Trigonal V6C3B from first principles

V6C3B was modelled from Ta6C3N (R3) by replacing Ta by V, then replacing N by B.

Method
r2SCAN: meta-GGA DFT (VASP), gave the structure
HSE06: hybrid DFT (VASP), at the r2SCAN geometry
PET-OMAD-S: machine-learned potential, relaxed for itself

Computing times, on virtual CPUs of a shared AMD EPYC server
Method | k-points | One run
r2SCAN (VASP) | 7×7×7 | not given
r2SCAN (GPAW) | 7×7×7 | 7.4 min on 8 CPUs
MS0 (VASP) | 7×7×7 | not given
SCAN (VASP) | 7×7×7 | not given
HSE06 (VASP) | 6×6×6 | not given
PET-OMAD-S | n/a | under 1 s on 1 CPU
PBEsol+DMFT (w2dynamics) | 8×8×8 | not given
One run is the wall time to compute the 10-atom cell from scratch, at fixed geometry with those k-points, plus any analysis of its bands, orbitals and charges, which differs between methods. HSE06 (VASP) takes its exact exchange from every second k-point along each axis. DMFT's k-points and times are for primitive cells, which can have fewer atoms, and one run covers its bands and all the iterations of its loop.

The formation energy's elemental references include diamond-cubic C. HSE06 tends to make a metal's bands too wide and its moments too large, so a GGA is often nearer to measurement. The density of states is a broadened average over interpolated bands, and can be 20% or more from the value at the Fermi level itself.

Structure
The crystal is trigonal (R3). Its primitive cell in extended XYZ format, in Å:
10
Lattice="2.557 1.4763 4.5904 -2.557 1.4763 4.5904 0 -2.9526 4.5904" pbc="T T T"
C 0 0 12.506
C 0 0 8.103
C 0 0 1.283
B 0 0 5.614
V -0.931 -1.423 9.175
V -0.767 1.518 9.175
V 1.698 -0.095 9.175
V 0.831 -1.456 6.898
V -1.677 0.008 6.898
V 0.845 1.448 6.898

Properties
Formation energy (eV/atom): r2SCAN gives −0.545
Volume per atom (Å³): r2SCAN gives 10.40, PET-OMAD-S gives 10.17
Bulk modulus (GPa): PET-OMAD-S gives 244
Density of states at E_F (states/eV per atom): r2SCAN gives 0.53, HSE06 gives 0.30

It has no band gap in r2SCAN, and the states at the Fermi level are mainly V d. It has none in HSE06 either. The tight-binding model GFN1-xTB has no result, as it relaxes the crystal to another structure. Dynamical mean-field theory (PBEsol+DMFT in w2dynamics; U = 5.8 eV and J = 0.64 eV on V d) describes the paramagnet at 600 K. Such results depend on U and J. The paramagnet is a Fermi liquid. It has a mass enhancement of 1.3 and no large unscreened d moment.

Stability
At 0 K, PET-OMAD-S finds no imaginary vibration in a supercell of 80 atoms.